Relaxed structures: NiAg5

Biaxial strain was applied to NiAg5 in the (001) plane. Positive strain is tensile. The atoms and the rest of the lattice relaxed, so that the only stress is the imposed one.

NiAg5 (Cmmm), relaxed in HSE06:
{"group": "Cmmm", "cell": {"a": 4.101, "b": 11.932, "c": 4.037}, "sites": [["Ag", "2c", 0, 0.5, 0.5], ["Ag", "4i", 0, 0.3377, 0], ["Ag", "4j", 0, 0.1608, 0.5], ["Ni", "2a", 0, 0, 0]]}

NiAg5 (Cmmm), -0.75% biaxial strain in the (001) plane, relaxed in r2SCAN:
{"group": "Cmmm", "cell": {"a": 4.024, "b": 11.847, "c": 4.037}, "sites": [["Ag", "2c", 0, 0.5, 0.5], ["Ag", "4i", 0, 0.3382, 0], ["Ag", "4j", 0, 0.1616, 0.5], ["Ni", "2a", 0, 0, 0]]}

NiAg5 (Cmmm), -0.75% biaxial strain in the (001) plane, relaxed in PBEsol:
{"group": "Cmmm", "cell": {"a": 3.973, "b": 11.717, "c": 4.0}, "sites": [["Ag", "2c", 0, 0.5, 0.5], ["Ag", "4i", 0, 0.3379, 0], ["Ag", "4j", 0, 0.1623, 0.5], ["Ni", "2a", 0, 0, 0]]}

NiAg5 (Cmmm), +0.75% biaxial strain in the (001) plane, relaxed in r2SCAN:
{"group": "Cmmm", "cell": {"a": 4.085, "b": 12.026, "c": 3.946}, "sites": [["Ag", "2c", 0, 0.5, 0.5], ["Ag", "4i", 0, 0.3371, 0], ["Ag", "4j", 0, 0.1604, 0.5], ["Ni", "2a", 0, 0, 0]]}

NiAg5 (Cmmm), +0.75% biaxial strain in the (001) plane, relaxed in PBEsol:
{"group": "Cmmm", "cell": {"a": 4.034, "b": 11.894, "c": 3.91}, "sites": [["Ag", "2c", 0, 0.5, 0.5], ["Ag", "4i", 0, 0.337, 0], ["Ag", "4j", 0, 0.1612, 0.5], ["Ni", "2a", 0, 0, 0]]}

NiAg5 (Cmmm), +1.5% biaxial strain in the (001) plane, relaxed in r2SCAN:
{"group": "Cmmm", "cell": {"a": 4.115, "b": 12.115, "c": 3.899}, "sites": [["Ag", "2c", 0, 0.5, 0.5], ["Ag", "4i", 0, 0.3365, 0], ["Ag", "4j", 0, 0.1596, 0.5], ["Ni", "2a", 0, 0, 0]]}

NiAg5 (Cmmm), +1.5% biaxial strain in the (001) plane, relaxed in PBEsol:
{"group": "Cmmm", "cell": {"a": 4.064, "b": 11.983, "c": 3.864}, "sites": [["Ag", "2c", 0, 0.5, 0.5], ["Ag", "4i", 0, 0.3364, 0], ["Ag", "4j", 0, 0.1606, 0.5], ["Ni", "2a", 0, 0, 0]]}

NiAg5 (Cmmm), +1.5% biaxial strain in the (001) plane, relaxed in HSE06:
{"group": "Cmmm", "cell": {"a": 4.163, "b": 12.111, "c": 3.945}, "sites": [["Ag", "2c", 0, 0.5, 0.5], ["Ag", "4i", 0, 0.3365, 0], ["Ag", "4j", 0, 0.1595, 0.5], ["Ni", "2a", 0, 0, 0]]}

NiAg5 (Cmmm), +1.5% biaxial strain in the (001) plane, other dimensions held, relaxed in r2SCAN:
{"group": "Cmmm", "cell": {"a": 4.115, "b": 12.115, "c": 3.992}, "sites": [["Ag", "2c", 0, 0.5, 0.5], ["Ag", "4i", 0, 0.3374, 0], ["Ag", "4j", 0, 0.1601, 0.5], ["Ni", "2a", 0, 0, 0]]}

NiAg5 (Cmmm), +1.5% biaxial strain in the (001) plane, other dimensions held, relaxed in PBEsol:
{"group": "Cmmm", "cell": {"a": 4.064, "b": 11.983, "c": 3.956}, "sites": [["Ag", "2c", 0, 0.5, 0.5], ["Ag", "4i", 0, 0.3372, 0], ["Ag", "4j", 0, 0.1611, 0.5], ["Ni", "2a", 0, 0, 0]]}
